Relaxed structures from a DFT study of W on Al's site in AlSb (F-43m)

They can include metastable forms and reference structures, such as a clean host or a free molecule. Learned potentials proposed many of the starting structures, and made any amorphous part.

A periodic cell (Al26Sb27W, charge +3), relaxed in r2SCAN+rVV10:
54
Lattice="9.2372 0 -9.2372 0 9.2372 -9.2372 9.2372 9.2372 0" pbc="T T T"
Sb 10.687 10.71 -17.038
Sb 13.854 13.858 -16.906
Sb 16.931 16.944 -16.928
Sb 13.858 10.852 -13.853
Sb 10.805 13.858 -13.858
Sb 13.856 16.926 -13.854
Sb 10.778 7.711 -13.836
Sb 7.716 10.761 -13.828
Sb 16.916 13.859 -13.848
Al 6.167 6.175 -12.303
Al 9.245 9.226 -12.287
Al 12.295 12.317 -12.286
Sb 10.765 4.651 -10.767
Sb 7.697 7.7 -10.776
Sb 13.837 7.707 -10.78
Sb 4.648 10.761 -10.759
Sb 10.775 10.773 -10.775
Sb 7.71 13.825 -10.766
Sb 13.861 13.858 -10.792
Sb 10.79 16.949 -10.771
Sb 17.008 10.737 -10.694
Al 6.117 3.127 -9.166
Al 3.122 6.123 -9.164
Al 9.235 6.189 -9.237
Al 6.187 9.227 -9.227
Al 12.286 9.222 -9.249
Al 9.236 12.279 -9.238
W 9.223 18.39 -9.248
Sb 7.708 4.65 -7.706
Sb 4.641 7.711 -7.693
Sb 10.775 7.699 -7.698
Sb 7.699 10.774 -7.698
Sb 13.824 10.756 -7.718
Sb 10.762 13.823 -7.71
Al 12.307 6.179 -6.167
Al 9.227 9.224 -6.187
Al 6.188 12.317 -6.178
Al 6.116 0.075 -6.116
Al 3.087 3.087 -6.149
Al 9.175 3.134 -6.113
Al 0.065 6.123 -6.115
Al 6.147 6.155 -6.141
Al 3.123 9.21 -6.113
Sb 4.617 4.614 -4.62
Sb 7.697 7.708 -4.636
Sb 10.755 10.758 -4.647
Al 3.121 0.076 -3.121
Al 0.064 3.126 -3.117
Al 6.152 3.094 -3.088
Al 9.179 6.127 -3.114
Al 3.093 6.155 -3.092
Al 6.121 9.209 -3.115
Al 3.126 3.138 -0.067
Al 6.12 6.124 -0.064

A periodic cell (Al26Sb27W, charge -1), relaxed in r2SCAN+rVV10:
54
Lattice="9.2372 0 -9.2372 0 9.2372 -9.2372 9.2372 9.2372 0" pbc="T T T"
W 9.256 9.261 -18.456
Al 12.329 12.33 -18.46
Sb 16.988 16.959 -16.964
Sb 10.786 10.787 -16.924
Sb 13.871 13.872 -16.927
Al 12.331 9.258 -15.38
Al 9.249 12.33 -15.384
Al 15.403 12.326 -15.387
Al 12.327 15.403 -15.386
Al 15.413 18.459 -15.406
Sb 10.79 7.707 -13.852
Sb 7.695 10.79 -13.861
Sb 16.943 13.87 -13.851
Sb 13.86 16.957 -13.851
Sb 13.869 10.796 -13.842
Sb 10.784 13.873 -13.845
Al 9.238 3.086 -12.314
Al 6.156 6.165 -12.316
Al 12.322 6.172 -12.305
Al 3.071 9.223 -12.295
Al 9.239 9.247 -12.325
Al 15.408 9.257 -12.304
Al 6.165 12.319 -12.31
Al 12.321 12.326 -12.31
Al 9.254 15.4 -12.296
Sb 10.787 4.629 -10.773
Sb 7.697 7.714 -10.774
Sb 13.871 7.704 -10.77
Sb 4.616 10.793 -10.777
Sb 10.787 10.776 -10.771
Sb 16.962 10.774 -10.752
Sb 7.705 13.854 -10.771
Sb 13.857 13.867 -10.767
Sb 10.746 16.959 -10.725
Al 6.16 3.084 -9.237
Al 3.075 6.16 -9.23
Al 9.238 6.161 -9.236
Al 6.148 9.247 -9.232
Al 12.332 9.239 -9.228
Al 9.244 12.316 -9.229
Al 6.181 15.402 -9.222
Sb 7.698 4.629 -7.689
Sb 4.621 7.704 -7.682
Sb 10.78 7.704 -7.692
Sb 7.703 10.775 -7.686
Sb 13.866 10.785 -7.687
Sb 10.789 13.848 -7.684
Al 0.007 6.16 -6.159
Al 6.169 6.17 -6.15
Al 3.089 3.076 -6.146
Al 9.246 9.24 -6.139
Sb 4.626 4.63 -4.61
Sb 7.704 7.703 -4.602
Sb 10.787 10.785 -4.605

A periodic cell (Al26Sb27W, charge -1, atomic moments summing to 1.5 μB), relaxed in r2SCAN+rVV10:
54
Lattice="9.2372 0 -9.2372 0 9.2372 -9.2372 9.2372 9.2372 0" pbc="T T T"
Sb 17.031 16.965 -17.036
Sb 13.86 13.874 -16.933
Sb 10.861 10.792 -16.836
Al 9.244 12.318 -15.367
Al 15.391 12.325 -15.394
Al 12.323 15.399 -15.388
Al 15.435 18.418 -15.434
Sb 7.688 10.766 -13.867
Sb 13.853 10.793 -13.857
Sb 16.933 13.871 -13.861
Sb 13.856 16.956 -13.855
Sb 10.774 7.684 -13.847
Sb 10.78 13.876 -13.847
Al 12.31 6.151 -12.3
Al 9.238 9.241 -12.319
Al 6.149 12.295 -12.325
Al 12.318 12.325 -12.317
Al 9.241 15.402 -12.298
Al 15.387 15.397 -12.323
Al 12.274 18.418 -12.279
Sb 16.877 10.747 -10.853
Sb 10.772 4.599 -10.769
Sb 7.694 7.699 -10.779
Sb 13.86 7.69 -10.77
Sb 4.605 10.766 -10.788
Sb 10.777 10.786 -10.774
Sb 7.683 13.846 -10.793
Sb 13.854 13.867 -10.773
Sb 10.668 16.967 -10.685
W 9.255 0.174 -9.218
Al 9.238 6.154 -9.235
Al 6.151 9.24 -9.238
Al 12.324 9.24 -9.236
Al 3.1 12.311 -9.227
Al 9.236 12.332 -9.237
Al 15.389 12.299 -9.25
Al 6.182 15.4 -9.228
Al 12.286 15.403 -9.249
Sb 7.703 4.597 -7.704
Sb 4.615 7.687 -7.706
Sb 10.777 7.704 -7.692
Sb 7.695 10.786 -7.699
Sb 13.87 10.769 -7.687
Sb 10.789 13.848 -7.682
Al 6.163 6.147 -6.175
Al 9.231 15.405 -6.179
Al 3.089 3.062 -6.15
Al 3.116 9.212 -6.118
Al 9.232 9.242 -6.15
Sb 4.618 4.625 -4.617
Sb 7.695 7.681 -4.625
Sb 10.787 10.769 -4.608
Al 6.12 9.218 -3.122
Al 9.231 12.31 -3.095

A periodic cell (Al26Sb27W, charge -3), relaxed in r2SCAN+rVV10:
54
Lattice="9.2372 0 -9.2372 0 9.2372 -9.2372 9.2372 9.2372 0" pbc="T T T"
Al 15.468 15.46 -18.426
W 9.459 9.524 -18.263
Sb 17.104 17.08 -17.107
Sb 13.89 13.903 -16.944
Sb 11.011 10.941 -16.689
Al 18.392 15.421 -15.459
Al 15.451 18.398 -15.465
Al 15.363 12.318 -15.383
Al 12.333 15.386 -15.381
Sb 10.745 7.653 -13.858
Sb 7.68 10.767 -13.871
Sb 16.935 13.847 -13.856
Sb 13.855 16.976 -13.857
Sb 13.863 10.744 -13.846
Sb 10.771 13.899 -13.827
Al 12.298 6.155 -12.299
Al 9.237 9.238 -12.329
Al 15.429 9.283 -12.287
Al 6.153 12.295 -12.318
Al 12.325 12.318 -12.347
Al 18.409 12.259 -12.294
Al 15.368 15.376 -12.339
Al 9.284 15.453 -12.255
Al 12.248 18.4 -12.264
Sb 10.761 4.595 -10.786
Sb 7.686 7.691 -10.786
Sb 13.877 7.692 -10.782
Sb 4.599 10.769 -10.789
Sb 10.778 10.785 -10.78
Sb 7.68 13.873 -10.796
Sb 13.847 13.85 -10.773
Sb 17.026 10.635 -10.692
Sb 10.601 17.075 -10.624
Al 15.418 12.258 -9.31
Al 12.245 15.426 -9.317
Al 9.237 6.147 -9.237
Al 6.144 9.238 -9.235
Al 12.338 9.238 -9.24
Al 3.119 12.348 -9.24
Al 9.231 12.345 -9.24
Sb 7.685 4.593 -7.717
Sb 4.613 7.654 -7.728
Sb 10.781 7.699 -7.691
Sb 7.693 10.784 -7.691
Sb 13.873 10.782 -7.689
Sb 10.785 13.869 -7.687
Al 6.168 6.149 -6.179
Al 12.314 12.31 -6.164
Al 9.224 3.11 -6.116
Al 3.103 9.143 -6.13
Al 9.233 9.237 -6.133
Sb 4.614 4.626 -4.617
Sb 7.688 7.687 -4.602
Sb 10.788 10.784 -4.606

A periodic cell (Al26Sb27W, charge -3, atomic moments summing to 1.2 μB), relaxed in r2SCAN+rVV10:
54
Lattice="9.2372 0 -9.2372 0 9.2372 -9.2372 9.2372 9.2372 0" pbc="T T T"
Al 12.307 12.322 -18.437
Sb 17.069 16.973 -17.081
Sb 10.821 10.8 -16.877
Sb 13.86 13.878 -16.934
Al 15.464 18.393 -15.478
Al 9.267 12.326 -15.397
Al 15.369 12.311 -15.385
Al 12.341 15.396 -15.373
Sb 10.752 7.655 -13.898
Sb 13.848 10.749 -13.864
Sb 7.69 10.772 -13.894
Sb 10.784 13.876 -13.853
Sb 16.91 13.872 -13.864
Sb 13.852 17.004 -13.858
Al 9.234 9.223 -12.354
Al 12.294 6.151 -12.318
Al 6.139 12.266 -12.327
Al 12.327 12.31 -12.341
Al 18.415 12.31 -12.324
Al 9.263 15.378 -12.275
Al 15.364 15.397 -12.344
Al 12.226 18.392 -12.253
Sb 10.763 4.601 -10.786
Sb 7.684 7.7 -10.787
Sb 13.873 7.662 -10.778
Sb 4.569 10.767 -10.782
Sb 10.781 10.76 -10.794
Sb 16.904 10.752 -10.823
Sb 7.672 13.823 -10.798
Sb 13.843 13.874 -10.795
Sb 10.612 16.973 -10.661
Al 15.394 12.305 -9.305
Al 12.235 15.381 -9.302
W 9.251 0.17 -9.225
Al 9.231 6.148 -9.242
Al 6.116 9.223 -9.239
Al 12.341 9.223 -9.245
Al 9.228 12.301 -9.245
Al 6.21 15.387 -9.203
Sb 7.685 4.6 -7.712
Sb 4.566 7.66 -7.723
Sb 10.78 7.692 -7.694
Sb 7.678 10.76 -7.693
Sb 13.886 10.771 -7.707
Sb 10.782 13.825 -7.694
Al 6.148 6.152 -6.187
Al 3.064 9.224 -6.165
Al 12.314 12.272 -6.166
Al 9.179 15.371 -6.227
Al 9.228 9.224 -6.136
Sb 4.608 4.603 -4.628
Sb 7.692 7.66 -4.609
Sb 10.768 10.775 -4.596
Al 6.153 9.231 -3.088

A periodic cell (Al26Sb27W, charge -2, atomic moments summing to 0.6 μB), relaxed in r2SCAN+rVV10:
54
Lattice="9.2372 0 -9.2372 0 9.2372 -9.2372 9.2372 9.2372 0" pbc="T T T"
Al 12.338 12.323 -18.44
Al 15.439 15.422 -18.437
Sb 17.045 17.009 -17.04
Sb 13.874 13.882 -16.928
Sb 10.859 10.799 -16.843
Al 9.267 12.324 -15.368
Al 15.393 12.33 -15.381
Al 12.336 15.402 -15.376
Al 18.443 15.417 -15.429
Al 15.442 18.423 -15.434
Sb 10.773 7.685 -13.856
Sb 7.692 10.78 -13.866
Sb 16.943 13.874 -13.853
Sb 13.865 10.783 -13.846
Sb 10.788 13.881 -13.838
Sb 13.864 16.974 -13.847
Al 6.155 6.165 -12.317
Al 12.311 6.162 -12.296
Al 9.244 9.246 -12.325
Al 15.392 9.244 -12.322
Al 6.159 12.302 -12.31
Al 12.331 12.329 -12.318
Al 18.446 12.3 -12.313
Al 9.274 15.419 -12.279
Al 12.275 18.423 -12.27
Sb 10.779 4.6 -10.771
Sb 7.707 7.709 -10.766
Sb 13.874 7.694 -10.768
Sb 16.927 10.725 -10.791
Sb 4.603 10.779 -10.777
Sb 10.785 10.786 -10.77
Sb 7.689 13.865 -10.786
Sb 13.857 13.873 -10.765
Sb 10.666 17.007 -10.674
Al 15.402 12.298 -9.269
Al 12.278 15.418 -9.268
W 9.288 0.16 -9.19
Al 9.245 6.148 -9.228
Al 6.148 9.246 -9.228
Al 12.339 9.243 -9.232
Al 9.24 12.339 -9.233
Sb 7.702 4.599 -7.694
Sb 4.613 7.686 -7.701
Sb 10.785 7.705 -7.689
Sb 7.702 10.786 -7.688
Sb 13.877 10.782 -7.684
Sb 10.793 13.859 -7.68
Al 6.175 6.161 -6.166
Al 3.09 3.072 -6.149
Al 3.108 9.225 -6.125
Al 9.243 9.243 -6.136
Sb 4.627 4.63 -4.61
Sb 7.705 7.692 -4.604
Sb 10.791 10.782 -4.6

A periodic cell (Al26Sb27W, charge -2, atomic moments summing to 2.2 μB), relaxed in r2SCAN+rVV10:
54
Lattice="9.2372 0 -9.2372 0 9.2372 -9.2372 9.2372 9.2372 0" pbc="T T T"
Al 12.333 12.34 -18.44
Sb 17.082 16.92 -17.054
Sb 10.842 10.845 -16.857
Sb 13.869 13.886 -16.914
Al 15.484 18.393 -15.466
Al 12.323 9.254 -15.385
Al 9.27 12.347 -15.37
Al 15.387 12.323 -15.375
Al 12.345 15.417 -15.368
Sb 10.78 7.687 -13.868
Sb 7.701 10.778 -13.884
Sb 16.925 13.887 -13.854
Sb 13.866 10.768 -13.844
Sb 10.8 13.891 -13.839
Sb 13.862 17.008 -13.848
Al 9.224 3.112 -12.321
Al 12.323 6.174 -12.299
Al 9.245 9.245 -12.333
Al 15.409 9.253 -12.305
Al 6.15 12.278 -12.322
Al 12.336 12.324 -12.322
Al 9.262 15.387 -12.274
Al 15.38 15.419 -12.329
Al 12.24 18.394 -12.232
Sb 10.786 4.628 -10.764
Sb 7.698 7.719 -10.776
Sb 13.888 7.692 -10.757
Sb 4.587 10.777 -10.774
Sb 10.793 10.778 -10.777
Sb 16.893 10.842 -10.832
Sb 7.685 13.83 -10.79
Sb 13.859 13.885 -10.783
Sb 10.648 16.923 -10.636
Al 6.161 3.106 -9.254
W 9.247 0.176 -9.224
Al 9.242 6.171 -9.231
Al 6.139 9.245 -9.23
Al 12.347 9.246 -9.226
Al 9.241 12.317 -9.232
Al 6.206 15.386 -9.207
Al 12.285 15.382 -9.248
Sb 7.709 4.627 -7.687
Sb 4.599 7.69 -7.698
Sb 10.788 7.713 -7.685
Sb 7.694 10.778 -7.682
Sb 13.904 10.778 -7.687
Sb 10.802 13.823 -7.672
Al 6.167 6.173 -6.158
Al 9.231 15.38 -6.182
Al 3.104 3.041 -6.135
Al 9.245 9.245 -6.129
Sb 4.627 4.625 -4.609
Sb 7.711 7.69 -4.593
Sb 10.785 10.78 -4.575

A periodic cell (Al26Sb27W, charge +2, atomic moments summing to 1.2 μB), relaxed in r2SCAN+rVV10:
54
Lattice="9.2372 0 -9.2372 0 9.2372 -9.2372 9.2372 9.2372 0" pbc="T T T"
Sb 10.746 10.767 -16.961
Sb 13.848 13.836 -16.938
Sb 16.919 16.916 -16.914
Al 12.312 9.25 -15.392
Al 12.318 15.398 -15.393
Sb 13.852 10.782 -13.857
Sb 10.778 13.841 -13.859
Sb 13.859 16.931 -13.855
Sb 10.776 7.702 -13.848
Sb 7.702 10.777 -13.845
Sb 16.936 13.841 -13.849
Al 6.16 6.159 -12.314
Al 12.318 6.172 -12.317
Al 9.232 9.251 -12.307
Al 15.395 9.251 -12.326
Al 12.313 12.325 -12.308
Sb 10.771 4.633 -10.778
Sb 7.687 7.692 -10.776
Sb 13.857 7.702 -10.786
Sb 4.629 10.781 -10.778
Sb 10.779 10.767 -10.773
Sb 16.954 10.78 -10.759
Sb 7.7 13.841 -10.778
Sb 13.865 13.839 -10.77
Sb 10.804 16.918 -10.79
Al 6.159 3.091 -9.197
Al 3.102 6.143 -9.201
Al 9.236 6.181 -9.236
Al 6.156 9.254 -9.238
Al 12.321 9.251 -9.234
Al 9.236 12.32 -9.236
W 9.229 18.416 -9.246
Sb 7.704 4.633 -7.692
Sb 4.621 7.704 -7.689
Sb 10.79 7.687 -7.697
Sb 7.697 10.767 -7.696
Sb 13.845 10.777 -7.69
Sb 10.773 13.84 -7.695
Al 3.075 3.085 -6.155
Al 9.216 3.092 -6.153
Al 6.155 6.171 -6.154
Al 9.243 9.245 -6.165
Al 6.162 12.323 -6.161
Al 6.146 0.033 -6.141
Al 0.028 6.146 -6.137
Sb 4.614 4.617 -4.62
Sb 7.699 7.697 -4.623
Sb 10.773 10.77 -4.628
Al 3.098 0.034 -3.094
Al 0.029 3.091 -3.085
Al 6.157 3.093 -3.082
Al 9.217 6.15 -3.093
Al 3.074 3.092 -0.031
Al 6.138 6.146 -0.028

A periodic cell (Al26Sb27W, charge -1), relaxed in r2SCAN+rVV10:
54
Lattice="9.2372 0 -9.2372 0 9.2372 -9.2372 9.2372 9.2372 0" pbc="T T T"
Al 12.266 12.275 -18.424
Al 15.433 15.424 -18.419
Sb 10.581 10.648 -17.141
Sb 17.087 17.102 -17.049
Sb 13.874 13.844 -16.931
Al 12.248 9.339 -15.466
Al 9.302 12.275 -15.459
Al 15.406 12.316 -15.358
Al 12.351 15.399 -15.384
Al 18.452 15.419 -15.428
Sb 10.784 7.731 -13.874
Sb 7.717 10.819 -13.851
Sb 10.804 13.835 -13.872
Sb 13.894 10.732 -13.827
Sb 16.956 13.851 -13.827
Sb 13.88 16.952 -13.846
Al 6.174 6.161 -12.303
Al 12.332 6.197 -12.311
Al 9.243 9.253 -12.317
Al 12.361 12.316 -12.319
Al 9.329 15.411 -12.297
Al 9.232 3.025 -12.249
Al 15.542 9.357 -12.172
Sb 10.801 4.636 -10.766
Sb 7.712 7.713 -10.764
Sb 4.623 10.803 -10.767
Sb 10.798 10.788 -10.772
Sb 7.751 13.882 -10.754
Sb 13.886 13.852 -10.758
Sb 13.895 7.741 -10.746
Sb 10.662 17.064 -10.66
Sb 17.27 10.657 -10.434
Al 12.282 15.416 -9.265
Al 6.223 3.031 -9.239
Al 9.249 6.161 -9.225
Al 6.157 9.247 -9.229
Al 12.343 9.267 -9.205
Al 9.278 12.323 -9.2
Sb 7.708 4.638 -7.671
Sb 4.599 7.725 -7.691
Sb 10.798 7.704 -7.682
Sb 7.71 10.782 -7.681
Sb 13.86 10.818 -7.675
Sb 10.798 13.875 -7.676
Al 6.192 0.022 -6.19
Al 3.097 3.114 -6.133
Al 6.162 6.195 -6.139
Al 9.274 9.259 -6.13
Sb 4.632 4.658 -4.601
Sb 7.74 7.726 -4.572
Sb 10.798 10.812 -4.609
Al 6.167 3.119 -3.068
Al 12.285 9.239 -3.056
W 7.825 7.823 -1.384

A periodic cell (Al63Sb64W, charge -2, atomic moments summing to 0.5 μB), relaxed in r2SCAN+rVV10:
128
Lattice="-12.3163 0 12.3163 0 12.3163 12.3163 -12.3163 12.3163 0" pbc="T T T"
Al -3.071 6.136 3.067
Al -6.167 9.235 3.067
Al -9.207 12.31 3.112
Sb -4.622 4.607 4.613
Sb -7.706 7.688 4.612
Sb -10.779 10.769 4.611
Sb -13.86 13.851 4.607
Al -12.316 12.313 6.14
Al -15.389 15.379 6.146
Al -6.164 6.149 6.154
Al -9.249 9.236 6.151
Al -3.073 9.235 6.162
Sb -7.704 4.606 7.696
Sb -10.777 7.683 7.695
Sb -4.621 7.687 7.696
Sb -13.858 10.773 7.688
Sb -7.695 10.767 7.693
Sb -16.944 13.858 7.692
Sb -10.779 13.852 7.69
Sb -13.862 16.932 7.692
Al -9.249 6.136 9.247
Al -12.322 9.226 9.229
Al -6.152 9.237 9.245
Al -15.406 12.307 9.227
Al -9.235 12.312 9.229
Al -3.098 12.313 9.214
Al -18.489 15.379 9.247
Al -12.318 15.394 9.232
Al -15.386 18.477 9.248
Sb -10.779 4.596 10.78
Sb -13.859 7.686 10.774
Sb -7.697 7.685 10.773
Sb -16.946 10.774 10.776
Sb -10.777 10.767 10.771
Sb -4.608 10.768 10.776
Sb -20.029 13.849 10.775
Sb -13.863 13.849 10.771
Sb -7.693 13.848 10.773
Sb -16.941 16.932 10.771
Sb -10.786 16.939 10.776
Sb -13.859 20.03 10.772
W -12.306 0.144 12.327
Al -12.318 6.136 12.315
Al -15.405 9.226 12.311
Al -9.233 9.227 12.316
Al -18.494 12.312 12.318
Al -12.321 12.306 12.312
Al -6.14 12.312 12.312
Al -21.552 15.38 12.344
Al -15.402 15.394 12.316
Al -9.24 15.391 12.306
Al -18.464 18.478 12.327
Al -12.319 18.496 12.314
Al -6.169 18.471 12.305
Al -15.359 21.586 12.346
Sb -13.856 16.939 13.847
Sb -16.928 20.024 13.846
Sb -13.759 23.165 13.772
Sb -13.854 4.596 13.854
Sb -16.939 7.683 13.856
Sb -10.779 7.689 13.853
Sb -20.025 10.769 13.855
Sb -13.862 10.767 13.855
Sb -7.692 10.775 13.85
Sb -23.043 13.829 13.913
Sb -10.778 13.845 13.853
Sb -4.605 13.846 13.857
Sb -16.943 13.852 13.855
Sb -20.007 16.946 13.851
Sb -7.699 16.925 13.855
Sb -10.776 20.027 13.857
Al -12.317 9.227 15.399
Al -15.404 12.311 15.398
Al -9.233 12.306 15.399
Al -24.609 15.382 15.402
Al -18.478 15.4 15.4
Al -12.325 15.39 15.393
Al -6.149 15.376 15.38
Al -21.548 18.472 15.402
Al -15.396 18.482 15.39
Al -9.253 18.471 15.38
Al -18.465 21.552 15.396
Al -12.346 21.578 15.367
Al -15.358 24.588 15.361
Sb -13.86 7.684 16.935
Sb -16.941 10.766 16.937
Sb -10.782 10.774 16.939
Sb -13.86 13.848 16.939
Sb -7.691 13.853 16.935
Sb -23.097 16.947 16.944
Sb -16.931 16.944 16.929
Sb -10.777 16.924 16.934
Sb -20.013 20.024 16.935
Sb -13.852 20.015 16.927
Sb -16.932 23.107 16.928
Sb -19.991 13.86 16.958
Al -18.471 12.322 18.478
Al -12.32 12.311 18.492
Al -21.549 15.4 18.472
Al -15.402 15.398 18.476
Al -9.248 15.374 18.479
Al -24.622 18.478 18.485
Al -18.475 18.478 18.473
Al -12.328 18.472 18.463
Al -15.401 21.548 18.459
Al -21.552 21.552 18.483
Al -18.476 24.617 18.474
Sb -13.857 10.765 20.021
Sb -10.772 13.847 20.023
Sb -16.95 13.857 19.999
Sb -20.019 16.945 20.018
Sb -13.851 16.939 20.006
Sb -23.1 20.023 20.02
Sb -16.937 20.022 20.013
Sb -20.021 23.107 20.017
Al -18.473 15.398 21.546
Al -15.405 18.463 21.545
Al -18.49 21.548 21.549
Al -12.338 15.376 21.55
Al -21.557 18.483 21.553
Al -24.604 21.583 21.586
Al -21.589 24.588 21.59
Sb -13.887 13.821 23.054
Sb -16.943 16.937 23.099
Sb -20.022 20.016 23.099
Sb -23.183 23.164 23.185
Al -15.392 15.374 24.607
Al -21.585 21.58 24.603

A periodic cell (Al63Sb64W, charge +1, atomic moments summing to 1.7 μB), relaxed in r2SCAN+rVV10:
128
Lattice="-12.3163 0 12.3163 0 12.3163 12.3163 -12.3163 12.3163 0" pbc="T T T"
Al -3.094 3.09 0.035
Al -6.151 6.16 0.01
Al -9.213 9.212 0.027
Al -3.106 0.021 3.103
Al -6.163 3.09 3.088
Al -0.03 3.09 3.094
Al -9.23 6.161 3.087
Al -3.085 6.168 3.087
Al -12.293 9.213 3.102
Al -6.151 9.238 3.084
Al -9.22 12.287 3.096
Sb -4.618 4.626 4.623
Sb -7.694 7.705 4.621
Sb -10.782 10.778 4.631
Sb -13.861 13.853 4.63
Al -6.157 0.009 6.159
Al -9.229 3.091 6.153
Al -3.084 3.087 6.163
Al -12.309 6.158 6.163
Al -6.154 6.168 6.159
Al -0.007 6.159 6.154
Al -15.396 9.237 6.169
Al -9.232 9.239 6.161
Al -12.318 12.319 6.17
Al -9.238 15.397 6.161
Sb -7.692 4.627 7.694
Sb -10.776 7.704 7.698
Sb -4.613 7.705 7.697
Sb -13.855 10.777 7.702
Sb -7.697 10.783 7.696
Sb -16.93 13.855 7.698
Sb -10.774 13.859 7.701
Sb -13.852 16.934 7.696
Al -9.213 0.022 9.213
Al -12.285 3.09 9.222
Al -6.15 3.087 9.227
Al -15.388 6.159 9.245
Al -9.231 6.165 9.229
Al -3.081 6.155 9.229
Al -18.464 9.239 9.239
Al -12.313 9.242 9.24
Al -6.162 9.236 9.23
Al -0.024 9.211 9.213
Al -15.392 12.319 9.24
Al -9.236 12.319 9.238
Al -3.096 12.288 9.22
Al -12.315 15.396 9.238
Al -6.16 15.397 9.243
Al -9.235 18.468 9.239
Sb -10.775 4.631 10.774
Sb -13.851 7.702 10.779
Sb -7.699 7.702 10.774
Sb -16.929 10.779 10.778
Sb -10.775 10.782 10.776
Sb -4.633 10.777 10.779
Sb -20 13.856 10.769
Sb -13.851 13.857 10.776
Sb -7.701 13.861 10.778
Sb -16.93 16.934 10.773
Sb -10.773 16.93 10.776
Sb -13.856 20 10.776
Al -9.223 3.091 12.283
Al -12.315 6.167 12.317
Al -6.16 6.155 12.303
Al -15.389 9.244 12.317
Al -9.238 9.241 12.313
Al -3.104 9.211 12.289
Al -18.464 12.319 12.314
Al -12.31 12.322 12.317
Al -6.171 12.317 12.318
Al -15.391 15.394 12.312
Al -9.233 15.401 12.32
Al -12.316 18.461 12.316
W -12.318 24.612 12.314
Sb -23.099 13.846 13.849
Sb -13.857 4.632 13.859
Sb -16.929 7.707 13.856
Sb -10.776 7.703 13.853
Sb -19.999 10.778 13.853
Sb -13.849 10.783 13.855
Sb -7.702 10.776 13.857
Sb -16.928 13.857 13.853
Sb -10.769 13.86 13.855
Sb -4.634 13.855 13.863
Sb -20.015 16.931 13.853
Sb -13.856 16.929 13.856
Sb -7.696 16.942 13.859
Sb -16.942 20.007 13.864
Sb -10.778 20.001 13.856
Sb -13.866 23.083 13.862
Al -9.242 6.157 15.387
Al -12.314 9.242 15.392
Al -6.168 9.234 15.395
Al -15.389 12.32 15.393
Al -9.235 12.32 15.395
Al -18.467 15.396 15.389
Al -12.309 15.397 15.393
Al -15.396 18.466 15.394
Sb -13.853 7.705 16.932
Sb -16.931 10.784 16.932
Sb -10.773 10.779 16.93
Sb -20.013 13.865 16.931
Sb -13.851 13.861 16.93
Sb -7.698 13.858 16.936
Sb -23.092 16.933 16.931
Sb -16.939 16.937 16.939
Sb -10.776 16.94 16.934
Sb -20.016 20.002 16.933
Sb -13.868 20.008 16.942
Sb -16.943 23.08 16.941
Al -15.398 9.239 18.468
Al -9.234 9.238 18.464
Al -18.472 12.317 18.473
Al -12.313 12.318 18.463
Al -15.39 15.397 18.468
Al -18.474 18.476 18.477
Sb -13.852 10.778 20.002
Sb -16.932 13.868 20.015
Sb -10.771 13.856 20
Sb -20.009 16.935 20.013
Sb -13.857 16.931 20.018
Sb -23.079 20.009 20.007
Sb -16.932 20.006 20.02
Sb -20.006 23.082 20.009
Sb -13.852 13.849 23.099
Sb -16.929 16.932 23.095
Sb -20.005 20.009 23.085
Sb -23.085 23.082 23.087
